Crystal record: Na3Cu2F5 (I4/mmm)

Na3Cu2F5 was derived from Na3Li2F5 (I4/mmm; itself made from NaF by substitution) by replacing Li by Cu.

How was it computed?
The geometry is from PBEsol (VASP, 520 eV cutoff) under symmetry constraints. Values from the machine-learned potential SevenNet-l3i5 follow a separate relaxation.

Computing times, on virtual CPUs of a shared server
Method | k-points | One run
PBEsol (VASP) | 8×8×8 | 3.9 min on 4 CPUs
SevenNet-l3i5 | n/a | 1.3 s on 1 CPU
One run is the wall time to compute the 10-atom cell from scratch, at fixed geometry with those k-points, plus any analysis of its bands, orbitals and charges, which differs between methods.

What does the calculation predict?
Property | Method and value
Band gap (eV) | PBEsol gives 0.22
Formation energy (eV/atom) | PBEsol gives −1.918, SevenNet-l3i5 gives −2.011
Volume per atom (Å³) | PBEsol gives 12.24, SevenNet-l3i5 gives 12.23

What is known of its stability?
At 0 K, SevenNet-l3i5 finds a vibration that is very soft or unstable.

Where are the atoms?
The crystal is tetragonal (I4/mmm). Its primitive cell in JSON:
{"lattice_angstrom": [[0.0, -3.3695, 0.0], [-3.3695, 0.0, 0.0], [1.6847, -1.6847, -10.779]], "species": ["Cu", "Cu", "F", "F", "F", "F", "F", "Na", "Na", "Na"], "fractional": [[0.7007, 0.2993, 0.5986], [0.2993, 0.7007, 0.4014], [0.7925, 0.2075, 0.4149], [0.3942, 0.6058, 0.2115], [0.0, 0.0, 0.0], [0.6058, 0.3942, 0.7885], [0.2075, 0.7925, 0.5851], [0.8928, 0.1072, 0.2143], [0.5, 0.5, 0.0], [0.1072, 0.8928, 0.7857]]}

Na has 6 F at 2.16 to 2.38 Å; Cu has 6 F at 1.98 to 2.39 Å.